Crystal record: TaV2Ni6Cd3 (Cmmm)

TaV2Ni6Cd3 was modelled from VNi2Zn (P4/mmm) by replacing 33.3% of the V by Ta in an ordered pattern, then replacing Zn by Cd.

The geometry is from r2SCAN (500 eV cutoff) under symmetry constraints. Values from the hybrid HISS+SOC, PBEsol and the machine-learned potential PET-OMat-S follow a separate relaxation.

Computing times, on virtual CPUs of a shared AMD EPYC server
Method | k-points | One run
r2SCAN | 8×8×4 | 1.7 min on 1 CPU
PBEsol | 8×8×4 | 78 s on 1 CPU
r2SCAN+rVV10 | 8×8×4 | 1.8 min on 2 CPUs
HISS+SOC | 8×8×4 | 13 min on 16 CPUs
PET-OMat-S | n/a | under 1 s on 1 CPU
One run is the wall time to compute the 12-atom cell from scratch, at fixed geometry with those k-points, plus any analysis of its bands, orbitals and charges, which differs between methods.

r2SCAN: This metal's shear constants change too much with the k-mesh or smearing to give. The properties listed below are for a state with no moment on Ni. HISS+SOC tends to make a metal's bands too wide and its moments too large, so a GGA is often nearer to measurement. HISS is a doubly range-separated hybrid on PBE, with exact exchange only at middle range. The density of states is a broadened average over interpolated bands, and can be 20% or more from the value at the Fermi level itself.

Orthorhombic, Cmmm (No. 65), with a = 3.851 Å, b = 11.620 Å, c = 7.292 Å
Ta 2a (0, 0, 0)
V 4i (0, 0.3228, 0)
Ni 4l (0, 1/2, 0.229), 8n (0, 0.1680, 0.232)
Cd 2d (0, 0, 1/2), 4j (0, 0.3340, 1/2)

Property | r2SCAN | HISS+SOC | PBEsol | PET-OMat-S
Formation energy (eV/atom) | −0.037 | n/a | −0.079 | −0.060
Volume per atom (Å³) | 13.60 | 13.59 | 13.37 | 14.03
Bulk modulus (GPa) | 160 | n/a | 167 | 136
Density of states within 0.4 eV of E_F (states/eV per atom) | 0.80 | 0.42 | 0.82 | n/a
Shear modulus (GPa) | n/a | n/a | 58 | 43
Debye temperature from elasticity (K) | n/a | n/a | 338 | 295
Highest phonon at Γ (cm⁻¹) | n/a | n/a | 276 | 257

It has no band gap in r2SCAN, and the states at the Fermi level are mainly Ni d and V d. It has none in HISS+SOC either.

At 0 K, PBEsol finds no imaginary vibration at the zone centre.